In4Al2As5N (Cm)

In4Al2As5N was modelled from In2AlN3 (Cmc21; itself made from InN by substitution) by replacing 83.3% of the N by As in an ordered pattern.

Structure relaxed by PBE in the program VASP. Relaxed separately: the machine-learned potential PET-MAD-S 1.6.

Computing times, on virtual CPUs of a shared server
Method | k-points | One run
PBE (VASP) | 9×6×9 | 3.8 min on 12 CPUs
PET-MAD-S 1.6 | n/a | under 1 s on 1 CPU
One run is the wall time to compute the 12-atom cell from scratch, at fixed geometry with those k-points, plus any analysis of its bands, orbitals and charges, which differs between methods.

Monoclinic, Cm (No. 8), with a = 21.494 Å, b = 4.148 Å, c = 6.654 Å, β = 90.4°
N 2a (0.0460, 0, 0.639)
As 2a (0.5969, 0, 0.092), 2a (0.4041, 0, 0.615), 2a (0.9588, 0, 0.148), 2a (0.7119, 0, 0.615), 2a (0.2810, 0, 0.117)
Al 2a (0.0517, 0, 0.927), 2a (0.9647, 0, 0.526)
In 2a (0.5894, 0, 0.511), 2a (0.3979, 0, 0.011), 2a (0.7160, 0, 0.010), 2a (0.2816, 0, 0.509)

Al has 3 As at 2.49 to 2.54 and 1 N at 1.90 to 1.92 Å.

At 0 K, PET-MAD-S 1.6 finds no imaginary vibration in a supercell of 48 atoms. Its PBE energy of mixing from In2AlN3 and In2AlAs3 in the Cmc21 structure is +54 meV/atom.

Property | Method and value
Formation energy (eV/atom) | PBE gives −0.259, PET-MAD-S 1.6 gives −0.393
Volume per atom (Å³) | PBE gives 24.72, PET-MAD-S 1.6 gives 23.86
Bulk modulus (GPa) | PET-MAD-S 1.6 gives 66

It has no band gap in PBE.